Relaxed structures: Pb6S2SeTe3

Films of Pb6S2SeTe3 with (010) faces were cut to different thicknesses. Each has the bulk's composition, and bare surfaces. Indices refer to the conventional cell of the ordered crystal (C2/m). On the hexagonal axes of the simpler crystal in which S and Se aren't told apart, (010) is of the type {11-20}. The in-plane lattice was held at the bulk's, and all atoms relaxed.

Pb6S2SeTe3 (C2/m), relaxed in r2SCAN+rVV10:
{"group": "C2/m", "cell": {"a": 7.655, "b": 13.261, "c": 7.639, "beta": 109.53}, "sites": [["Pb", "4i", 0.2354, 0, 0.7256], ["Pb", "8j", 0.2459, 0.3301, 0.728], ["S", "4h", 0, 0.1676, 0.5], ["Se", "2d", 0, 0.5, 0.5], ["Te", "2a", 0, 0, 0], ["Te", "4g", 0, 0.3362, 0]]}

The (010) surface of Pb6S2SeTe3 (C2/m), 6.6 Å film, relaxed in r2SCAN:
12
Lattice="7.6887 0.0012 0 -2.5682 7.27 0 0 0 17.4753" pbc="T T F"
Te 0 0 6.365
Pb 4.731 1.96 6.645
Pb 0.39 5.311 6.645
S 2.56 3.636 6.827
Se 3.844 0.001 8.738
Pb 1.197 1.637 8.738
Te -1.284 3.635 8.738
Pb 3.923 5.634 8.738
S 2.56 3.636 10.648
Pb 4.731 1.96 10.83
Pb 0.39 5.311 10.83
Te 0 0 11.111

The (010) surface of Pb6S2SeTe3 (C2/m), 6.6 Å film, relaxed in PBEsol:
12
Lattice="7.5921 0.0005 0 -2.5365 7.1619 0 0 0 17.4753" pbc="T T F"
Te 0 0 6.43
Pb 4.779 1.852 6.631
Pb 0.277 5.31 6.631
S 2.528 3.581 6.852
Se 3.796 0 8.738
Pb 1.271 1.732 8.738
Te -1.268 3.581 8.738
Pb 3.785 5.431 8.738
S 2.528 3.581 10.624
Pb 4.779 1.852 10.844
Pb 0.277 5.31 10.844
Te 0 0 11.046

The (010) surface of Pb6S2SeTe3 (C2/m), 6.6 Å film, relaxed in r2SCAN+rVV10:
12
Lattice="7.6368 -0.0047 0 -2.5564 7.2157 0 0 0 17.4753" pbc="T T F"
Te 0 0 6.38
Pb 4.738 1.911 6.628
Pb 0.343 5.3 6.628
S 2.54 3.606 6.842
Se 3.818 -0.002 8.738
Pb 1.222 1.669 8.738
Te -1.278 3.608 8.738
Pb 3.858 5.542 8.738
S 2.54 3.606 10.634
Pb 4.738 1.911 10.847
Pb 0.343 5.3 10.847
Te 0 0 11.095

The (010) surface of Pb6S2SeTe3 (C2/m), 13.2 Å film, relaxed in r2SCAN:
24
Lattice="7.6887 0.0012 0 -2.5682 7.27 0 0 0 24.0562" pbc="T T F"
Te 0 0 6.231
Pb 4.921 1.873 6.466
Pb 0.2 5.398 6.466
S 2.56 3.636 6.64
Se 3.844 0.001 8.347
Pb 1.344 1.799 8.328
Pb 3.777 5.472 8.328
Te -1.284 3.635 8.463
Te 0 0 10.962
Pb 4.946 1.793 11.087
S 2.56 3.636 11.137
Pb 0.174 5.478 11.087
S 3.844 0.001 12.92
Pb 1.458 1.843 12.969
Pb 3.662 5.428 12.969
Te -1.284 3.635 13.094
Te 0 0 15.593
Pb 5.061 1.837 15.728
Se 2.56 3.636 15.709
Pb 0.06 5.434 15.728
S 3.844 0.001 17.416
Pb 1.484 1.763 17.591
Pb 3.637 5.508 17.591
Te -1.284 3.635 17.825

The (010) surface of Pb6S2SeTe3 (C2/m), 13.2 Å film, relaxed in PBEsol:
24
Lattice="7.5921 0.0005 0 -2.5365 7.1619 0 0 0 24.0562" pbc="T T F"
Te 0 0 6.362
Pb 4.881 1.826 6.641
Pb 0.174 5.336 6.641
S 2.528 3.581 6.699
Pb 1.346 1.803 8.445
Pb 3.71 5.359 8.445
Se 3.796 0 8.551
Te -1.268 3.581 8.653
Te 0 0 10.94
S 2.528 3.581 11.035
Pb 4.88 1.75 11.12
Pb 0.176 5.413 11.12
Pb 1.444 1.832 12.936
Pb 3.611 5.33 12.936
S 3.796 0 13.021
Te -1.268 3.581 13.116
Te 0 0 15.403
Se 2.528 3.581 15.505
Pb 4.978 1.778 15.611
Pb 0.077 5.384 15.611
S 3.796 0 17.358
Pb 1.442 1.755 17.415
Pb 3.613 5.407 17.415
Te -1.268 3.581 17.694

The (010) surface of Pb6S2SeTe3 (C2/m), 13.2 Å film, relaxed in r2SCAN+rVV10:
24
Lattice="7.6368 -0.0047 0 -2.5564 7.2157 0 0 0 24.0562" pbc="T T F"
Te 0 0 6.308
Pb 4.895 1.848 6.533
Pb 0.185 5.363 6.533
S 2.54 3.606 6.683
Se 3.818 -0.002 8.431
Pb 1.344 1.799 8.405
Pb 3.736 5.412 8.405
Te -1.278 3.608 8.546
Te 0 0 10.968
Pb 4.907 1.766 11.088
S 2.54 3.606 11.09
Pb 0.173 5.445 11.088
S 3.818 -0.002 12.966
Pb 1.451 1.837 12.968
Pb 3.629 5.374 12.968
Te -1.278 3.608 13.088
Te 0 0 15.51
Se 2.54 3.606 15.625
Pb 5.015 1.804 15.651
Pb 0.066 5.407 15.651
S 3.818 -0.002 17.373
Pb 1.464 1.755 17.523
Pb 3.617 5.456 17.523
Te -1.278 3.608 17.748

The (010) surface of Pb6S2SeTe3 (C2/m), 19.7 Å film, relaxed in r2SCAN:
36
Lattice="7.6887 0.0012 0 -2.5682 7.27 0 0 0 30.637" pbc="T T F"
Te 0 0 6.231
Pb 4.915 1.878 6.509
Pb 0.206 5.393 6.509
S 2.56 3.636 6.628
Se 3.844 0.001 8.417
Pb 1.337 1.801 8.364
Pb 3.783 5.47 8.364
Te -1.284 3.635 8.539
Te 0 0 10.865
Pb 4.923 1.798 11.003
S 2.56 3.636 10.985
Pb 0.198 5.473 11.003
S 3.844 0.001 13.025
Pb 1.426 1.862 12.996
Pb 3.695 5.409 12.996
Te -1.284 3.635 13.1
Te 0 0 15.319
Pb 4.985 1.706 15.319
Se 2.56 3.636 15.319
Pb 0.136 5.566 15.319
Te -1.284 3.635 17.537
S 3.844 0.001 17.612
Pb 1.426 1.862 17.641
Pb 3.695 5.409 17.641
Pb 4.923 1.798 19.634
Pb 0.198 5.473 19.634
S 2.56 3.636 19.652
Te 0 0 19.772
Te -1.284 3.635 22.099
Se 3.844 0.001 22.22
Pb 1.337 1.801 22.273
Pb 3.783 5.47 22.273
S 2.56 3.636 24.009
Pb 4.915 1.878 24.128
Pb 0.206 5.393 24.128
Te 0 0 24.406

The (010) surface of Pb6S2SeTe3 (C2/m), 19.7 Å film, relaxed in PBEsol:
36
Lattice="7.5921 0.0005 0 -2.5365 7.1619 0 0 0 30.637" pbc="T T F"
Te 0 0 6.395
Pb 4.877 1.83 6.667
S 2.528 3.581 6.731
Pb 0.178 5.333 6.667
Pb 1.343 1.805 8.513
Pb 3.712 5.358 8.513
Se 3.796 0 8.596
Te -1.268 3.581 8.702
Te 0 0 10.924
S 2.528 3.581 10.987
Pb 4.865 1.764 11.057
Pb 0.19 5.398 11.057
Pb 1.415 1.834 13.033
Pb 3.641 5.329 13.033
S 3.796 0 13.086
Te -1.268 3.581 13.149
Te 0 0 15.319
Pb 4.91 1.675 15.319
Se 2.528 3.581 15.319
Pb 0.146 5.487 15.319
Te -1.268 3.581 17.488
S 3.796 0 17.551
Pb 1.415 1.834 17.604
Pb 3.641 5.329 17.604
Pb 4.865 1.764 19.58
Pb 0.19 5.398 19.58
Te 0 0 19.713
S 2.528 3.581 19.65
Te -1.268 3.581 21.935
Se 3.796 0 22.041
Pb 1.343 1.805 22.124
Pb 3.712 5.358 22.124
S 2.528 3.581 23.906
Pb 4.877 1.83 23.97
Pb 0.178 5.333 23.97
Te 0 0 24.242

The (010) surface of Pb6S2SeTe3 (C2/m), 19.7 Å film, relaxed in r2SCAN+rVV10:
36
Lattice="7.6368 -0.0047 0 -2.5564 7.2157 0 0 0 30.637" pbc="T T F"
Te 0 0 6.304
Pb 4.889 1.852 6.567
Pb 0.191 5.359 6.567
S 2.54 3.606 6.676
Pb 1.338 1.8 8.439
Pb 3.743 5.411 8.439
Se 3.818 -0.002 8.491
Te -1.278 3.608 8.609
Te 0 0 10.895
Pb 4.889 1.777 11.02
S 2.54 3.606 10.978
Pb 0.191 5.435 11.02
Pb 1.418 1.846 13.015
Pb 3.662 5.365 13.015
S 3.818 -0.002 13.053
Te -1.278 3.608 13.118
Te 0 0 15.319
Pb 4.944 1.689 15.319
Se 2.54 3.606 15.319
Pb 0.136 5.522 15.319
Te -1.278 3.608 17.519
S 3.818 -0.002 17.584
Pb 1.418 1.846 17.622
Pb 3.662 5.365 17.622
Pb 4.889 1.777 19.617
Pb 0.191 5.435 19.617
Te 0 0 19.742
S 2.54 3.606 19.659
Te -1.278 3.608 22.028
Se 3.818 -0.002 22.146
Pb 1.338 1.8 22.198
Pb 3.743 5.411 22.198
S 2.54 3.606 23.961
Pb 4.889 1.852 24.07
Pb 0.191 5.359 24.07
Te 0 0 24.333
